Relaxed structures: CrGaSe3

Sheets with different numbers of (001) layers were taken from layered CrGaSe3, stacked as in the bulk. Indices refer to the conventional cell of the ordered crystal (P21/m). Each sheet stands free in vacuum, and its atoms and in-plane lattice relaxed.

CrGaSe3 (P21/m), spin-polarized, relaxed in r2SCAN+rVV10:
{"group": "P2_1/m", "cell": {"a": 6.292, "b": 3.727, "c": 10.088, "beta": 97.14}, "sites": [["Cr", "2e", 0.4641, 0.25, 0.3368], ["Ga", "2e", 0.0031, 0.75, 0.2435], ["Se", "2e", 0.1637, 0.25, 0.1419], ["Se", "2e", 0.2671, 0.75, 0.4487], ["Se", "2e", 0.3713, 0.25, 0.7864]]}

CrGaSe3 (P21/m), spin-polarized, relaxed in rVV10:
{"group": "P2_1/m", "cell": {"a": 6.417, "b": 3.789, "c": 10.036, "beta": 96.68}, "sites": [["Cr", "2e", 0.4632, 0.25, 0.3352], ["Ga", "2e", 0.0024, 0.25, 0.7599], ["Se", "2e", 0.1666, 0.25, 0.1387], ["Se", "2e", 0.27, 0.75, 0.4497], ["Se", "2e", 0.377, 0.25, 0.7921]]}

A sheet of CrGaSe3 (P21/m), 1 layer, spin-polarized, relaxed in r2SCAN+rVV10:
10
Lattice="6.2834 0 0 0 3.726 0 0 0 20.2018" pbc="T T F"
Se 0.903 0.931 6.497
Se 3.748 2.794 7.241
Ga 6.066 2.794 7.528
Cr 2.547 0.931 8.461
Se 1.171 2.794 9.585
Se 3.96 0.931 10.617
Cr 2.584 2.794 11.741
Ga 5.349 0.931 12.674
Se 1.383 0.931 12.96
Se 4.229 2.794 13.705

A sheet of CrGaSe3 (P21/m), 1 layer, spin-polarized, relaxed in rVV10:
10
Lattice="6.4003 0 0 0 3.787 0 0 0 20.2018" pbc="T T F"
Se 0.918 0.947 6.467
Se 3.769 2.84 7.199
Ga 6.134 2.84 7.491
Cr 2.58 0.947 8.45
Se 1.206 2.84 9.589
Se 4.02 0.947 10.613
Cr 2.647 2.84 11.752
Ga 5.493 0.947 12.71
Se 1.458 0.947 13.003
Se 4.309 2.84 13.735

A sheet of CrGaSe3 (P21/m), 2 layers, spin-polarized, relaxed in r2SCAN+rVV10:
20
Lattice="6.2863 0 0 0 3.7266 0 0 0 30.1697" pbc="T T F"
Se 0.908 0.932 6.476
Se 3.755 2.795 7.218
Ga 6.073 2.795 7.507
Cr 2.555 0.932 8.438
Se 1.179 2.795 9.563
Se 3.98 0.932 10.588
Cr 2.604 2.795 11.709
Ga 5.383 0.932 12.642
Se 1.414 0.932 12.941
Se 4.25 2.795 13.662
Se 6.018 0.932 16.508
Se 2.567 2.795 17.229
Ga 4.884 2.795 17.528
Cr 1.377 0.932 18.461
Se 0.001 2.795 19.582
Se 2.802 0.932 20.606
Cr 1.426 2.795 21.731
Ga 4.194 0.932 22.662
Se 0.226 0.932 22.952
Se 3.073 2.795 23.693

A sheet of CrGaSe3 (P21/m), 2 layers, spin-polarized, relaxed in rVV10:
20
Lattice="6.4087 0 0 0 3.7876 0 0 0 30.1697" pbc="T T F"
Se 0.939 0.947 6.462
Se 3.795 2.841 7.193
Ga 6.162 2.841 7.486
Cr 2.605 0.947 8.444
Se 1.229 2.841 9.584
Se 4.049 0.947 10.601
Cr 2.676 2.841 11.739
Ga 5.546 0.947 12.69
Se 1.502 0.947 13.009
Se 4.343 2.841 13.701
Se 6.124 0.947 16.469
Se 2.557 2.841 17.161
Ga 4.922 2.841 17.479
Cr 1.383 0.947 18.431
Se 0.01 2.841 19.568
Se 2.83 0.947 20.586
Cr 1.454 2.841 21.726
Ga 4.305 0.947 22.683
Se 0.263 0.947 22.976
Se 3.12 2.841 23.707
